Relaxed structures: MgSe

In MgSe, one Mg atom in 27 was replaced by Ni, Sn or Te. All runs used one cell of 54 atoms, in which the atoms and the lattice relaxed.

MgSe (Fm-3m), relaxed in r2SCAN+rVV10:
{"group": "Fm-3m", "cell": {"a": 5.455}, "sites": [["Mg", "4a", 0, 0, 0], ["Se", "4b", 0, 0, 0.5]]}

Ni substituting for Mg in MgSe (Fm-3m), 1 in 27, spin-polarized, relaxed in HSE06:
{"group": "Fm-3m", "cell": {"a": 16.364}, "sites": [["Mg", "24e", 0, 0, 0.3331], ["Mg", "32f", 0.1668, 0.1668, 0.3332], ["Mg", "48h", 0, 0.1661, 0.1661], ["Ni", "4a", 0, 0, 0], ["Se", "4b", 0, 0, 0.5], ["Se", "24e", 0, 0, 0.1619], ["Se", "32f", 0.1667, 0.1667, 0.1667], ["Se", "48i", 0, 0.1666, 0.3334]]}

Ni substituting for Mg in MgSe (Fm-3m), 1 in 27, spin-polarized, relaxed in PBEsol:
{"group": "Fm-3m", "cell": {"a": 16.304}, "sites": [["Mg", "24e", 0, 0, 0.3328], ["Mg", "32f", 0.1668, 0.1668, 0.3332], ["Mg", "48h", 0, 0.1659, 0.1659], ["Ni", "4a", 0, 0, 0], ["Se", "4b", 0, 0, 0.5], ["Se", "24e", 0, 0, 0.1594], ["Se", "32f", 0.1667, 0.1667, 0.1667], ["Se", "48i", 0, 0.1667, 0.3333]]}

Ni substituting for Mg in MgSe (Fm-3m), 1 in 27, spin-polarized, relaxed in r2SCAN:
{"group": "Fm-3m", "cell": {"a": 16.382}, "sites": [["Mg", "24e", 0, 0, 0.3332], ["Mg", "32f", 0.1668, 0.1668, 0.3332], ["Mg", "48h", 0, 0.166, 0.166], ["Ni", "4a", 0, 0, 0], ["Se", "4b", 0, 0, 0.5], ["Se", "24e", 0, 0, 0.1616], ["Se", "32f", 0.1667, 0.1667, 0.1667], ["Se", "48i", 0, 0.1666, 0.3334]]}

Ni substituting for Mg in MgSe (Fm-3m), 1 in 27, spin-polarized, relaxed in r2SCAN+rVV10:
{"group": "Fm-3m", "cell": {"a": 16.327}, "sites": [["Mg", "24e", 0, 0, 0.3331], ["Mg", "32f", 0.1668, 0.1668, 0.3332], ["Mg", "48h", 0, 0.166, 0.166], ["Ni", "4a", 0, 0, 0], ["Se", "4b", 0, 0, 0.5], ["Se", "24e", 0, 0, 0.1616], ["Se", "32f", 0.1667, 0.1667, 0.1667], ["Se", "48i", 0, 0.1667, 0.3333]]}

Sn substituting for Mg in MgSe (Fm-3m), 1 in 27, relaxed in HSE06:
{"group": "Fm-3m", "cell": {"a": 16.476}, "sites": [["Mg", "24e", 0, 0, 0.3354], ["Mg", "32f", 0.1667, 0.1667, 0.3333], ["Mg", "48h", 0, 0.1675, 0.1675], ["Se", "4b", 0, 0, 0.5], ["Se", "24e", 0, 0, 0.1743], ["Se", "32f", 0.1667, 0.1667, 0.1667], ["Se", "48i", 0, 0.1668, 0.3332], ["Sn", "4a", 0, 0, 0]]}

Sn substituting for Mg in MgSe (Fm-3m), 1 in 27, relaxed in PBEsol:
{"group": "Fm-3m", "cell": {"a": 16.424}, "sites": [["Mg", "24e", 0, 0, 0.3356], ["Mg", "32f", 0.1667, 0.1667, 0.3333], ["Mg", "48h", 0, 0.1674, 0.1674], ["Se", "4b", 0, 0, 0.5], ["Se", "24e", 0, 0, 0.1739], ["Se", "32f", 0.1666, 0.1666, 0.1666], ["Se", "48i", 0, 0.1668, 0.3332], ["Sn", "4a", 0, 0, 0]]}

Sn substituting for Mg in MgSe (Fm-3m), 1 in 27, relaxed in r2SCAN:
{"group": "Fm-3m", "cell": {"a": 16.497}, "sites": [["Mg", "24e", 0, 0, 0.3354], ["Mg", "32f", 0.1667, 0.1667, 0.3333], ["Mg", "48h", 0, 0.1675, 0.1675], ["Se", "4b", 0, 0, 0.5], ["Se", "24e", 0, 0, 0.1742], ["Se", "32f", 0.1666, 0.1666, 0.1666], ["Se", "48i", 0, 0.1668, 0.3332], ["Sn", "4a", 0, 0, 0]]}

Sn substituting for Mg in MgSe (Fm-3m), 1 in 27, relaxed in r2SCAN+rVV10:
{"group": "Fm-3m", "cell": {"a": 16.442}, "sites": [["Mg", "24e", 0, 0, 0.3355], ["Mg", "32f", 0.1667, 0.1667, 0.3333], ["Mg", "48h", 0, 0.1675, 0.1675], ["Se", "4b", 0, 0, 0.5], ["Se", "24e", 0, 0, 0.1742], ["Se", "32f", 0.1666, 0.1666, 0.1666], ["Se", "48i", 0, 0.1668, 0.3332], ["Sn", "4a", 0, 0, 0]]}

Te substituting for Mg in MgSe (Fm-3m), 1 in 27, relaxed in HSE06:
{"group": "I4/mmm", "cell": {"a": 11.598, "c": 16.726}, "sites": [["Mg", "4e", 0, 0, 0.1564], ["Mg", "8h", 0.1659, 0.1659, 0], ["Mg", "8j", 0, 0.336, 0.5], ["Mg", "16m", 0.1632, 0.1632, 0.3298], ["Mg", "16n", 0, 0.3327, 0.1672], ["Se", "2a", 0, 0, 0], ["Se", "4e", 0, 0, 0.3053], ["Se", "8h", 0.1666, 0.1666, 0.5], ["Se", "8i", 0, 0.3338, 0], ["Se", "16m", 0.171, 0.171, 0.1624], ["Se", "16n", 0, 0.3332, 0.3334], ["Te", "2b", 0, 0, 0.5]]}

Te substituting for Mg in MgSe (Fm-3m), 1 in 27, relaxed in PBEsol:
{"group": "I4/mmm", "cell": {"a": 11.572, "c": 16.644}, "sites": [["Mg", "4e", 0, 0, 0.1565], ["Mg", "8h", 0.1656, 0.1656, 0], ["Mg", "8j", 0, 0.336, 0.5], ["Mg", "16m", 0.1633, 0.1633, 0.3302], ["Mg", "16n", 0, 0.3326, 0.1673], ["Se", "2a", 0, 0, 0], ["Se", "4e", 0, 0, 0.3063], ["Se", "8h", 0.167, 0.167, 0.5], ["Se", "8i", 0, 0.3335, 0], ["Se", "16m", 0.1708, 0.1708, 0.1627], ["Se", "16n", 0, 0.3334, 0.3336], ["Te", "2b", 0, 0, 0.5]]}

Te substituting for Mg in MgSe (Fm-3m), 1 in 27, relaxed in r2SCAN:
{"group": "I4/mmm", "cell": {"a": 11.614, "c": 16.76}, "sites": [["Mg", "4e", 0, 0, 0.1565], ["Mg", "8h", 0.1658, 0.1658, 0], ["Mg", "8j", 0, 0.336, 0.5], ["Mg", "16m", 0.1633, 0.1633, 0.3296], ["Mg", "16n", 0, 0.3328, 0.1671], ["Se", "2a", 0, 0, 0], ["Se", "4e", 0, 0, 0.3054], ["Se", "8h", 0.1672, 0.1672, 0.5], ["Se", "8i", 0, 0.3339, 0], ["Se", "16m", 0.1708, 0.1708, 0.1623], ["Se", "16n", 0, 0.333, 0.3333], ["Te", "2b", 0, 0, 0.5]]}

Te substituting for Mg in MgSe (Fm-3m), 1 in 27, relaxed in r2SCAN+rVV10:
{"group": "I4/mmm", "cell": {"a": 11.576, "c": 16.697}, "sites": [["Mg", "4e", 0, 0, 0.1563], ["Mg", "8h", 0.1658, 0.1658, 0], ["Mg", "8j", 0, 0.336, 0.5], ["Mg", "16m", 0.1632, 0.1632, 0.3297], ["Mg", "16n", 0, 0.3327, 0.1671], ["Se", "2a", 0, 0, 0], ["Se", "4e", 0, 0, 0.3054], ["Se", "8h", 0.1673, 0.1673, 0.5], ["Se", "8i", 0, 0.3338, 0], ["Se", "16m", 0.1708, 0.1708, 0.1625], ["Se", "16n", 0, 0.3331, 0.3334], ["Te", "2b", 0, 0, 0.5]]}
